Computed properties of MgIn2GeO6 (P4/mmm)

This crystal was derived from MgLa2GeO6 (P4/mmm; itself made from LaAlO3 by substitution) by replacing La by In.

Structure relaxed by PBEsol in the program VASP. Relaxed separately: the machine-learned potential MACE-MPA-0.

Computing times, on virtual CPUs of a shared server
Method | k-points | One run
PBEsol (VASP) | 8×8×4 | 2.5 min on 1 CPU
MS2 (VASP) | 8×8×4 | 3.3 min on 2 CPUs
MACE-MPA-0 | n/a | under 1 s on 1 CPU
One run is the wall time to compute the 10-atom cell from scratch, at fixed geometry with those k-points, plus any analysis of its bands, orbitals and charges, which differs between methods.

A machine-learned potential finds that this structure, once disturbed, distorts and gains at least 469 meV per atom. The density of states is a broadened average over interpolated bands, and can be 20% or more from the value at the Fermi level itself.

data_MgIn2GeO6
_symmetry_space_group_name_H-M 'P4/mmm'
_symmetry_Int_Tables_number 123
_cell_length_a 3.772
_cell_length_b 3.772
_cell_length_c 7.609
_cell_angle_alpha 90
_cell_angle_beta 90
_cell_angle_gamma 90
loop_
_atom_site_label
_atom_site_fract_x
_atom_site_fract_y
_atom_site_fract_z
O1 0 0.5 0
O2 0 0 0.2381
O3 0 0.5 0.5
Mg1 0 0 0.5
Ge1 0 0 0
In1 0.5 0.5 0.2884

At 0 K, MACE-MPA-0 finds it unstable, with imaginary vibration at the zone centre (down to 199i cm⁻¹).

Property | Method and value
Formation energy (eV/atom) | PBEsol gives −1.357, MACE-MPA-0 gives −1.444
Volume per atom (Å³) | PBEsol gives 10.83, MACE-MPA-0 gives 11.33
Density of states at E_F (states/eV per atom) | PBEsol gives 0.27

It has no band gap in PBEsol, and the states at the Fermi level are mainly O p.